Crystal record: Cu3Co4Ni5 (Pmm2)

Cu3Co4Ni5 was derived from Fe3Co4Ni5 (Pmm2; itself made from Ni3Fe by substitution) by replacing Fe by Cu.

How was it computed?
The geometry is from PBEsol (VASP, 500 eV cutoff) under symmetry constraints. Values from the machine-learned potential PET-OMat-S follow a separate relaxation.

Computing times, on virtual CPUs of a shared Intel Xeon server
Method | k-points | One run
PBEsol (VASP) | 10×10×3 | 3.4 min on 12 CPUs
TPSS (VASP) | 10×10×3 | 43 min on 12 CPUs
PET-OMat-S | n/a | under 1 s on 1 CPU
One run is the wall time to compute the 12-atom cell from scratch, at fixed geometry with those k-points, plus any analysis of its bands, orbitals and charges, which differs between methods.

Bulk Cu3Co4Ni5 was computed with parallel spins. At its relaxed geometry under PBEsol, one antiparallel start ends about 105 meV per magnetic atom higher, and no other order was tried.

What does the calculation predict?
Formation energy (eV/atom): PBEsol gives 0.094, PET-OMat-S gives 0.087
Spin moment per atom (μB): PBEsol gives 0.77
Volume per atom (Å³): PBEsol gives 10.63, PET-OMat-S gives 11.06
Bulk modulus (GPa): PET-OMat-S gives 185

It has no band gap in PBEsol, and the states at the Fermi level are mainly Co d and Ni d.

What is known of its stability?
At 0 K, PET-OMat-S finds no imaginary vibration in a supercell of 48 atoms. In PBEsol it is unstable against its elements.

Where are the atoms?
The crystal is orthorhombic (Pmm2). Its primitive cell in JSON:
{"lattice_angstrom": [[0.0, 3.4555, 0.0], [3.5085, 0.0, 0.0], [0.0, 0.0, -10.5192]], "species": ["Cu", "Cu", "Cu", "Co", "Co", "Co", "Co", "Ni", "Ni", "Ni", "Ni", "Ni"], "fractional": [[0.0, 0.0, 0.9988], [0.0, 0.0, 0.335], [0.0, 0.0, 0.666], [0.0, 0.5, 0.168], [0.5, 0.0, 0.1664], [0.0, 0.5, 0.8292], [0.5, 0.5, 0.6691], [0.5, 0.5, 0.9999], [0.0, 0.5, 0.5012], [0.5, 0.5, 0.3325], [0.5, 0.0, 0.5019], [0.5, 0.0, 0.8319]]}